Relaxed structures: Sc2PdAu

One point defect at a time was put into Sc2PdAu: Au-on-Sc antisite; Pd vacancy; Sc-on-Au antisite. The perfect cell has 32 atoms. Its lattice was held, and the atoms relaxed.

A neutral Au-on-Sc antisite in Sc2PdAu (P4/mmm), 32-atom cell, relaxed in r2SCAN:
{"group": "I4mm", "cell": {"a": 9.439, "c": 13.384}, "sites": [["Au", "2a", 0, 0, 0.8854], ["Au", "8d", 0, 0.2414, 0.2531], ["Au", "8d", 0, 0.2575, 0.743], ["Pd", "8d", 0, 0.2461, 0.4962], ["Pd", "8d", 0, 0.2693, 0.0073], ["Sc", "2a", 0, 0, 0.1036], ["Sc", "2a", 0, 0, 0.3801], ["Sc", "2a", 0, 0, 0.6257], ["Sc", "4b", 0, 0.5, 0.1251], ["Sc", "4b", 0, 0.5, 0.3781], ["Sc", "8c", 0.2377, 0.2377, 0.8784], ["Sc", "8c", 0.2493, 0.2493, 0.1216]]}

A neutral Au-on-Sc antisite in Sc2PdAu (P4/mmm), 32-atom cell, relaxed in PBEsol:
{"group": "I4mm", "cell": {"a": 9.36, "c": 13.277}, "sites": [["Au", "2a", 0, 0, 0.8846], ["Au", "8d", 0, 0.2411, 0.2529], ["Au", "8d", 0, 0.2558, 0.7437], ["Pd", "8d", 0, 0.2473, 0.4966], ["Pd", "8d", 0, 0.2682, 0.0066], ["Sc", "2a", 0, 0, 0.1037], ["Sc", "2a", 0, 0, 0.3806], ["Sc", "2a", 0, 0, 0.6248], ["Sc", "4b", 0, 0.5, 0.1255], ["Sc", "4b", 0, 0.5, 0.378], ["Sc", "8c", 0.2383, 0.2383, 0.8785], ["Sc", "8c", 0.2493, 0.2493, 0.1215]]}

A neutral Pd vacancy in Sc2PdAu (P4/mmm), 32-atom cell, relaxed in r2SCAN:
{"group": "I4/mmm", "cell": {"a": 9.439, "c": 13.384}, "sites": [["Au", "4d", 0, 0.5, 0.25], ["Au", "4e", 0, 0, 0.2481], ["Au", "8f", 0.25, 0.25, 0.25], ["Pd", "2b", 0, 0, 0.5], ["Pd", "4c", 0, 0.5, 0], ["Pd", "8h", 0.2476, 0.2476, 0.5], ["Sc", "16n", 0, 0.2471, 0.12], ["Sc", "16n", 0, 0.2516, 0.3778]]}

A neutral Pd vacancy in Sc2PdAu (P4/mmm), 32-atom cell, relaxed in PBEsol:
{"group": "I4/mmm", "cell": {"a": 9.36, "c": 13.277}, "sites": [["Au", "4d", 0, 0.5, 0.25], ["Au", "4e", 0, 0, 0.2502], ["Au", "8f", 0.25, 0.25, 0.25], ["Pd", "2b", 0, 0, 0.5], ["Pd", "4c", 0, 0.5, 0], ["Pd", "8h", 0.247, 0.247, 0.5], ["Sc", "16n", 0, 0.2466, 0.1197], ["Sc", "16n", 0, 0.2519, 0.378]]}

A neutral Sc-on-Au antisite in Sc2PdAu (P4/mmm), 32-atom cell, relaxed in r2SCAN:
{"group": "I4/mmm", "cell": {"a": 9.439, "c": 13.384}, "sites": [["Au", "2b", 0, 0, 0.5], ["Au", "4c", 0, 0.5, 0], ["Au", "8h", 0.232, 0.232, 0], ["Pd", "4d", 0, 0.5, 0.25], ["Pd", "4e", 0, 0, 0.2366], ["Pd", "8f", 0.25, 0.25, 0.25], ["Sc", "2a", 0, 0, 0], ["Sc", "16n", 0, 0.2458, 0.375], ["Sc", "16n", 0, 0.2584, 0.1344]]}

A neutral Sc-on-Au antisite in Sc2PdAu (P4/mmm), 32-atom cell, relaxed in PBEsol:
{"group": "I4/mmm", "cell": {"a": 9.36, "c": 13.277}, "sites": [["Au", "2b", 0, 0, 0.5], ["Au", "4c", 0, 0.5, 0], ["Au", "8h", 0.2344, 0.2344, 0], ["Pd", "4d", 0, 0.5, 0.25], ["Pd", "4e", 0, 0, 0.2395], ["Pd", "8f", 0.25, 0.25, 0.25], ["Sc", "2a", 0, 0, 0], ["Sc", "16n", 0, 0.2463, 0.3743], ["Sc", "16n", 0, 0.2575, 0.1338]]}
